Relaxed structures: GeSi5

In GeSi5, one Ge atom in 8 was replaced by P, In or Bi. All runs used one cell of 48 atoms, in which the atoms and the lattice relaxed.

GeSi5 (P-3m1), relaxed in PBEsol:
{"group": "P-3m1", "cell": {"a": 3.852, "c": 19.078}, "sites": [["Ge", "2d", "1/3", "2/3", 0.6466], ["Si", "2d", "1/3", "2/3", 0.1858], ["Si", "2d", "1/3", "2/3", 0.3096], ["Si", "2d", "1/3", "2/3", 0.5203], ["Si", "2d", "1/3", "2/3", 0.8554], ["Si", "2d", "1/3", "2/3", 0.9794]]}

P substituting for Ge in GeSi5 (P-3m1), 1 in 8, spin-polarized, relaxed in PBEsol:
{"group": "P3m1", "cell": {"a": 7.702, "c": 18.967}, "sites": [["Ge", "1c", "2/3", "1/3", 0.6473], ["Ge", "3d", 0.1656, 0.3311, 0.6453], ["Ge", "3d", 0.5018, 0.0036, 0.3541], ["P", "1a", 0, 0, 0.3518], ["Si", "1a", 0, 0, 0.0205], ["Si", "1a", 0, 0, 0.1449], ["Si", "1a", 0, 0, 0.4756], ["Si", "1a", 0, 0, 0.6905], ["Si", "1a", 0, 0, 0.8147], ["Si", "1c", "2/3", "1/3", 0.1855], ["Si", "1c", "2/3", "1/3", 0.3089], ["Si", "1c", "2/3", "1/3", 0.521], ["Si", "1c", "2/3", "1/3", 0.8549], ["Si", "1c", "2/3", "1/3", 0.98], ["Si", "3d", 0.0001, 0.5, 0.0214], ["Si", "3d", 0.0003, 0.5002, 0.8138], ["Si", "3d", 0.0005, 0.5003, 0.1464], ["Si", "3d", 0.001, 0.5005, 0.6893], ["Si", "3d", 0.1652, 0.3304, 0.3111], ["Si", "3d", 0.1656, 0.3311, 0.1868], ["Si", "3d", 0.1663, 0.3325, 0.5179], ["Si", "3d", 0.1668, 0.3337, 0.8553], ["Si", "3d", 0.1669, 0.3338, 0.98], ["Si", "3d", 0.5008, 0.0017, 0.4801]]}

In substituting for Ge in GeSi5 (P-3m1), 1 in 8, spin-polarized, relaxed in PBEsol:
{"group": "P3m1", "cell": {"a": 7.713, "c": 19.201}, "sites": [["Ge", "1c", "2/3", "1/3", 0.6468], ["Ge", "3d", 0.001, 0.5005, 0.3536], ["Ge", "3d", 0.1682, 0.3363, 0.6484], ["In", "1a", 0, 0, 0.3578], ["Si", "1a", 0, 0, 0.021], ["Si", "1a", 0, 0, 0.1447], ["Si", "1a", 0, 0, 0.4883], ["Si", "1a", 0, 0, 0.6901], ["Si", "1a", 0, 0, 0.8135], ["Si", "1c", "2/3", "1/3", 0.1852], ["Si", "1c", "2/3", "1/3", 0.3089], ["Si", "1c", "2/3", "1/3", 0.5203], ["Si", "1c", "2/3", "1/3", 0.8555], ["Si", "1c", "2/3", "1/3", 0.9782], ["Si", "3d", 0.001, 0.5005, 0.4801], ["Si", "3d", 0.1662, 0.3325, 0.9788], ["Si", "3d", 0.1663, 0.3325, 0.8554], ["Si", "3d", 0.1678, 0.3356, 0.5231], ["Si", "3d", 0.1685, 0.337, 0.1836], ["Si", "3d", 0.1728, 0.3455, 0.3054], ["Si", "3d", 0.5001, 0.0003, 0.8149], ["Si", "3d", 0.5003, 0.0006, 0.0192], ["Si", "3d", 0.5005, 0.001, 0.692], ["Si", "3d", 0.5007, 0.0014, 0.1422]]}

Bi substituting for Ge in GeSi5 (P-3m1), 1 in 8, spin-polarized, relaxed in PBEsol:
{"group": "P3m1", "cell": {"a": 7.746, "c": 19.118}, "sites": [["Bi", "1a", 0, 0, 0.353], ["Ge", "1c", "2/3", "1/3", 0.648], ["Ge", "3d", 0.1676, 0.3352, 0.6491], ["Ge", "3d", 0.5019, 0.0039, 0.3543], ["Si", "1a", 0, 0, 0.0209], ["Si", "1a", 0, 0, 0.1453], ["Si", "1a", 0, 0, 0.4918], ["Si", "1a", 0, 0, 0.6906], ["Si", "1a", 0, 0, 0.8142], ["Si", "1c", "2/3", "1/3", 0.1838], ["Si", "1c", "2/3", "1/3", 0.3075], ["Si", "1c", "2/3", "1/3", 0.5214], ["Si", "1c", "2/3", "1/3", 0.8551], ["Si", "1c", "2/3", "1/3", 0.9784], ["Si", "3d", 0.166, 0.3319, 0.9794], ["Si", "3d", 0.1661, 0.3322, 0.8554], ["Si", "3d", 0.1684, 0.3368, 0.182], ["Si", "3d", 0.169, 0.338, 0.5229], ["Si", "3d", 0.1817, 0.3634, 0.3044], ["Si", "3d", 0.5, 0.0001, 0.8155], ["Si", "3d", 0.5003, 0.0006, 0.4808], ["Si", "3d", 0.5004, 0.0008, 0.0185], ["Si", "3d", 0.5005, 0.0009, 0.6921], ["Si", "3d", 0.5009, 0.0018, 0.1422]]}
